Relaxed structures: VTaNbC3

In VTaNbC3, every V atom was replaced by Ti, Cr, Hf or W. Each began in the structure of VTaNbC3, and the atoms and the lattice relaxed within its symmetry.

CrTaNbC3 (P3m1), spin-polarized, relaxed in LDA (VASP):
{"group": "P3m1", "cell": {"a": 3.09, "c": 7.233}, "sites": [["C", "1a", 0, 0, 0.4985], ["C", "1b", "1/3", "2/3", 0.1476], ["C", "1c", "2/3", "1/3", 0.8554], ["Cr", "1a", 0, 0, 0.998], ["Nb", "1b", "1/3", "2/3", 0.6827], ["Ta", "1c", "2/3", "1/3", 0.3179]]}

CrTaNbC3 (P3m1), spin-polarized, relaxed in PBE (SIESTA) (doubtful):
{"group": "P3m1", "cell": {"a": 3.146, "c": 7.363}, "sites": [["C", "1a", 0, 0, 0.4978], ["C", "1b", "1/3", "2/3", 0.1532], ["C", "1c", "2/3", "1/3", 0.8522], ["Cr", "1a", 0, 0, 0.9963], ["Nb", "1b", "1/3", "2/3", 0.6818], ["Ta", "1c", "2/3", "1/3", 0.3187]]}

HfTaNbC3 (P3m1), relaxed in LDA (VASP):
{"group": "P3m1", "cell": {"a": 3.165, "c": 7.743}, "sites": [["C", "1a", 0, 0, 0.4984], ["C", "1b", "1/3", "2/3", 0.1742], ["C", "1c", "2/3", "1/3", 0.8277], ["Hf", "1a", 0, 0, 0.9992], ["Nb", "1b", "1/3", "2/3", 0.662], ["Ta", "1c", "2/3", "1/3", 0.3386]]}

WTaNbC3 (P3m1), unstable to distortion according to a learned potential, relaxed in LDA (VASP):
{"group": "P3m1", "cell": {"a": 3.109, "c": 7.599}, "sites": [["C", "1a", 0, 0, 0.4983], ["C", "1b", "1/3", "2/3", 0.1621], ["C", "1c", "2/3", "1/3", 0.8398], ["Nb", "1b", "1/3", "2/3", 0.6687], ["Ta", "1c", "2/3", "1/3", 0.3317], ["W", "1a", 0, 0, 0.9994]]}

WTaNbC3 (P3m1), unstable to distortion according to a learned potential, relaxed in PBE (SIESTA):
{"group": "P3m1", "cell": {"a": 3.149, "c": 7.703}, "sites": [["C", "1a", 0, 0, 0.4974], ["C", "1b", "1/3", "2/3", 0.1626], ["C", "1c", "2/3", "1/3", 0.8402], ["Nb", "1b", "1/3", "2/3", 0.6684], ["Ta", "1c", "2/3", "1/3", 0.3318], ["W", "1a", 0, 0, 0.9995]]}

HfTaNbC3 (P3m1), held on the lattice of VTaNbC3, relaxed in LDA (VASP):
{"group": "P3m1", "cell": {"a": 3.071, "c": 7.438}, "sites": [["C", "1a", 0, 0, 0.4993], ["C", "1b", "1/3", "2/3", 0.1731], ["C", "1c", "2/3", "1/3", 0.8277], ["Hf", "1a", 0, 0, 0.9993], ["Nb", "1b", "1/3", "2/3", 0.6629], ["Ta", "1c", "2/3", "1/3", 0.3376]]}

HfTaNbC3 (P3m1), held on the lattice of VTaNbC3, relaxed in PBE (SIESTA):
{"group": "P3m1", "cell": {"a": 3.116, "c": 7.553}, "sites": [["C", "1a", 0, 0, 0.4984], ["C", "1b", "1/3", "2/3", 0.1741], ["C", "1c", "2/3", "1/3", 0.8278], ["Hf", "1a", 0, 0, 0.9991], ["Nb", "1b", "1/3", "2/3", 0.6624], ["Ta", "1c", "2/3", "1/3", 0.3383]]}
